Relaxed structures: MgCNi3

Biaxial strain was applied to MgCNi3 in the (001) plane. Positive strain is tensile. The atoms and the rest of the lattice relaxed, so that the only stress is the imposed one.

MgCNi3 (Pm-3m), -0.8% biaxial strain in the (001) plane, relaxed in PBEsol (VASP):
{"group": "P4/mmm", "cell": {"a": 3.744, "c": 3.793}, "sites": [["C", "1d", 0.5, 0.5, 0.5], ["Mg", "1a", 0, 0, 0], ["Ni", "1c", 0.5, 0.5, 0], ["Ni", "2e", 0, 0.5, 0.5]]}

MgCNi3 (Pm-3m), -1.6% biaxial strain in the (001) plane, relaxed in PBEsol (VASP):
{"group": "P4/mmm", "cell": {"a": 3.713, "c": 3.814}, "sites": [["C", "1d", 0.5, 0.5, 0.5], ["Mg", "1a", 0, 0, 0], ["Ni", "1c", 0.5, 0.5, 0], ["Ni", "2e", 0, 0.5, 0.5]]}

MgCNi3 (Pm-3m), -2.4% biaxial strain in the (001) plane, relaxed in PBEsol (VASP):
{"group": "P4/mmm", "cell": {"a": 3.683, "c": 3.835}, "sites": [["C", "1d", 0.5, 0.5, 0.5], ["Mg", "1a", 0, 0, 0], ["Ni", "1c", 0.5, 0.5, 0], ["Ni", "2e", 0, 0.5, 0.5]]}

MgCNi3 (Pm-3m), -2.4% biaxial strain in the (001) plane, relaxed in LDA (GPAW):
{"group": "P4/mmm", "cell": {"a": 3.644, "c": 3.792}, "sites": [["C", "1d", 0.5, 0.5, 0.5], ["Mg", "1a", 0, 0, 0], ["Ni", "1c", 0.5, 0.5, 0], ["Ni", "2e", 0, 0.5, 0.5]]}

MgCNi3 (Pm-3m), -2.4% biaxial strain in the (001) plane, other dimensions held, relaxed in PBEsol (VASP):
{"group": "P4/mmm", "cell": {"a": 3.683, "c": 3.774}, "sites": [["C", "1d", 0.5, 0.5, 0.5], ["Mg", "1a", 0, 0, 0], ["Ni", "1c", 0.5, 0.5, 0], ["Ni", "2e", 0, 0.5, 0.5]]}
